Relaxed structures: GaAlAs2

One point defect at a time was put into GaAlAs2: As vacancy (next to 1 Al and 3 Ga); Ga-on-As antisite (next to 1 Al and 3 Ga); As vacancy (next to 3 Al and 1 Ga). The perfect cell has 64 atoms. Its lattice was held, and the atoms relaxed.

A neutral As vacancy (next to 1 Al and 3 Ga) in GaAlAs2 (R3m), 64-atom cell, spin-polarized, relaxed in PBE:
{"group": "R3m", "cell": {"a": 16.23, "c": 19.869}, "sites": [["Al", "3a", 0, 0, 0.0056], ["Al", "9b", 0.0013, 0.5006, 0.9987], ["Al", "9b", 0.0833, 0.1666, 0.6666], ["Al", "9b", 0.166, 0.083, 0.3329], ["Al", "18c", 0.0004, 0.2504, 0.0004], ["As", "3a", 0, 0, 0.6256], ["As", "9b", 0.0001, 0.5, 0.1247], ["As", "9b", 0.0822, 0.1644, 0.2897], ["As", "9b", 0.0834, 0.1668, 0.7918], ["As", "9b", 0.1654, 0.0827, 0.9613], ["As", "9b", 0.1668, 0.3336, 0.9588], ["As", "9b", 0.1669, 0.0834, 0.4579], ["As", "18c", 0.0001, 0.2469, 0.125], ["As", "18c", 0.0831, 0.4164, 0.2923], ["Ga", "3a", 0, 0, 0.5003], ["Ga", "9b", 0.0749, 0.1497, 0.1622], ["Ga", "9b", 0.1657, 0.0829, 0.8342], ["Ga", "9b", 0.1669, 0.3339, 0.8332], ["Ga", "18c", 0.0836, 0.4155, 0.167]]}

A neutral Ga-on-As antisite (next to 1 Al and 3 Ga) in GaAlAs2 (R3m), 64-atom cell, spin-polarized, relaxed in PBE:
{"group": "R3m", "cell": {"a": 16.23, "c": 19.869}, "sites": [["Al", "3a", 0, 0, 0.9969], ["Al", "9b", 0.0834, 0.1667, 0.6665], ["Al", "9b", 0.1665, 0.0833, 0.333], ["Al", "9b", 0.1668, 0.3337, 0.3331], ["Al", "18c", 0.0003, 0.2502, 0.0001], ["As", "3a", 0, 0, 0.6255], ["As", "9b", 0.0001, 0.5001, 0.1245], ["As", "9b", 0.0833, 0.1666, 0.7914], ["As", "9b", 0.0836, 0.1672, 0.2926], ["As", "9b", 0.1667, 0.3334, 0.9587], ["As", "9b", 0.1667, 0.0834, 0.4581], ["As", "9b", 0.1675, 0.0838, 0.9583], ["As", "18c", 0.0001, 0.25, 0.6255], ["As", "18c", 0.0004, 0.2508, 0.125], ["Ga", "3a", 0, 0, 0.1242], ["Ga", "3a", 0, 0, 0.5002], ["Ga", "9b", 0.0829, 0.1657, 0.1666], ["Ga", "9b", 0.1668, 0.3337, 0.8334], ["Ga", "9b", 0.167, 0.0835, 0.8331], ["Ga", "18c", 0.0004, 0.2498, 0.5003]]}

A neutral As vacancy (next to 3 Al and 1 Ga) in GaAlAs2 (R3m), 64-atom cell, spin-polarized, relaxed in PBE:
{"group": "R3m", "cell": {"a": 16.23, "c": 19.869}, "sites": [["Al", "3a", 0, 0, 0.7496], ["Al", "9b", 0.0762, 0.1524, 0.4143], ["Al", "9b", 0.1657, 0.0829, 0.0839], ["Al", "9b", 0.167, 0.3339, 0.0829], ["Al", "18c", 0.0832, 0.4147, 0.4163], ["As", "3a", 0, 0, 0.8745], ["As", "9b", 0, 0.5, 0.3755], ["As", "9b", 0.0004, 0.5002, 0.8746], ["As", "9b", 0.0822, 0.1645, 0.5396], ["As", "9b", 0.0835, 0.167, 0.042], ["As", "9b", 0.1629, 0.0814, 0.2097], ["As", "9b", 0.1671, 0.0836, 0.7086], ["As", "18c", 0.0829, 0.4162, 0.5412], ["As", "18c", 0.0878, 0.4211, 0.0417], ["Ga", "3a", 0, 0, 0.2677], ["Ga", "9b", 0.0004, 0.5002, 0.2493], ["Ga", "9b", 0.0834, 0.1668, 0.9165], ["Ga", "9b", 0.1669, 0.0835, 0.5832], ["Ga", "18c", 0.085, 0.4175, 0.9162]]}
